Relaxed structures: AlSb

Films of AlSb with (110) faces were cut to different thicknesses. Each has the bulk's composition, and bare surfaces. The in-plane lattice was held at the bulk's, and all atoms relaxed.

AlSb (F-43m), relaxed in rVV10 (VASP):
{"group": "F-43m", "cell": {"a": 6.263}, "sites": [["Al", "4a", 0, 0, 0], ["Sb", "4d", 0.25, 0.25, 0.75]]}

AlSb (F-43m), relaxed in r2SCAN+D3(BJ) (VASP):
{"group": "F-43m", "cell": {"a": 6.154}, "sites": [["Al", "4a", 0, 0, 0], ["Sb", "4d", 0.25, 0.25, 0.75]]}

The (110) surface of AlSb (F-43m), 4.4 Å film, relaxed in rVV10 (VASP):
4
Lattice="6.2633 0 0 0 4.4288 0 0 0 15.203" pbc="T T F"
Sb 1.81 0 6.201
Al 2.887 2.214 7.313
Al 6.019 0 7.89
Sb 4.942 2.214 9.002

The (110) surface of AlSb (F-43m), 4.4 Å film, relaxed in r2SCAN+D3(BJ) (VASP):
4
Lattice="6.1539 0 0 0 4.3515 0 0 0 15.203" pbc="T T F"
Sb 1.785 0 6.229
Al 2.831 2.176 7.33
Al 5.908 0 7.873
Sb 4.862 2.176 8.974

The (110) surface of AlSb (F-43m), 4.4 Å film, relaxed in LDA (CP2K):
4
Lattice="6.1011 0 0 0 4.3142 0 0 0 15.203" pbc="T T F"
Sb 1.778 0 6.253
Al 2.798 2.157 7.351
Al 5.848 0 7.852
Sb 4.829 2.157 8.95

The (110) surface of AlSb (F-43m), 6.6 Å film, relaxed in rVV10 (VASP):
6
Lattice="6.2633 0 0 0 4.4288 0 0 0 17.406" pbc="T T F"
Sb 1.524 0 6.22
Al 2.894 2.214 6.92
Al 0.313 0 8.703
Sb 4.945 2.214 8.703
Al 2.894 2.214 10.486
Sb 1.524 0 11.186

The (110) surface of AlSb (F-43m), 6.6 Å film, relaxed in r2SCAN+D3(BJ) (VASP):
6
Lattice="6.1539 0 0 0 4.3515 0 0 0 17.406" pbc="T T F"
Sb 1.505 0 6.265
Al 2.832 2.176 6.977
Al 0.309 0 8.703
Sb 4.862 2.176 8.703
Al 2.832 2.176 10.429
Sb 1.505 0 11.141

The (110) surface of AlSb (F-43m), 6.6 Å film, relaxed in LDA (CP2K):
6
Lattice="6.1011 0 0 0 4.3142 0 0 0 17.406" pbc="T T F"
Sb 1.489 0 6.295
Al 2.805 2.157 7.006
Al 0.312 0 8.703
Sb 4.828 2.157 8.703
Al 2.805 2.157 10.4
Sb 1.489 0 11.111

The (110) surface of AlSb (F-43m), 8.8 Å film, relaxed in rVV10 (VASP):
8
Lattice="6.2633 0 0 0 4.4288 0 0 0 19.6089" pbc="T T F"
Sb 1.522 0 6.18
Al 2.822 2.214 7.011
Al 0.188 0 8.561
Sb 4.864 2.214 8.762
Sb 1.732 0 10.847
Al 3.32 2.214 11.048
Al 5.953 0 12.598
Sb 4.653 2.214 13.429

The (110) surface of AlSb (F-43m), 8.8 Å film, relaxed in r2SCAN+D3(BJ) (VASP):
8
Lattice="6.1539 0 0 0 4.3515 0 0 0 19.6089" pbc="T T F"
Sb 1.504 0 6.243
Al 2.756 2.176 7.09
Al 0.189 0 8.579
Sb 4.782 2.176 8.783
Sb 1.705 0 10.826
Al 3.266 2.176 11.03
Al 5.833 0 12.519
Sb 4.581 2.176 13.366

The (110) surface of AlSb (F-43m), 8.8 Å film, relaxed in LDA (CP2K):
8
Lattice="6.1011 0 0 0 4.3142 0 0 0 19.6089" pbc="T T F"
Sb 1.487 0 6.289
Al 2.73 2.157 7.126
Al 0.188 0 8.597
Sb 4.745 2.157 8.794
Sb 1.695 0 10.815
Al 3.239 2.157 11.012
Al 5.781 0 12.483
Sb 4.538 2.157 13.32

The (110) surface of AlSb (F-43m), 11.0 Å film, relaxed in rVV10 (VASP):
10
Lattice="6.2633 0 0 0 4.4288 0 0 0 21.8119" pbc="T T F"
Sb 1.472 0 6.203
Al 2.79 2.214 6.981
Al 0.17 0 8.608
Sb 4.853 2.214 8.698
Sb 1.664 0 10.906
Al 3.255 2.214 10.906
Sb 4.853 2.214 13.114
Al 0.17 0 13.204
Al 2.79 2.214 14.831
Sb 1.472 0 15.609

The (110) surface of AlSb (F-43m), 11.0 Å film, relaxed in r2SCAN+D3(BJ) (VASP):
10
Lattice="6.1539 0 0 0 4.3515 0 0 0 21.8119" pbc="T T F"
Sb 1.455 0 6.286
Al 2.727 2.176 7.077
Al 0.169 0 8.644
Sb 4.77 2.176 8.738
Sb 1.635 0 10.906
Al 3.2 2.176 10.906
Sb 4.77 2.176 13.074
Al 0.169 0 13.168
Al 2.727 2.176 14.735
Sb 1.455 0 15.526

The (110) surface of AlSb (F-43m), 11.0 Å film, relaxed in LDA (CP2K):
10
Lattice="6.1011 0 0 0 4.3142 0 0 0 21.8119" pbc="T T F"
Sb 1.439 0 6.343
Al 2.7 2.157 7.128
Al 0.168 0 8.672
Sb 4.734 2.157 8.761
Sb 1.622 0 10.906
Al 3.174 2.157 10.906
Al 0.168 0 13.14
Sb 4.734 2.157 13.051
Al 2.7 2.157 14.684
Sb 1.439 0 15.469
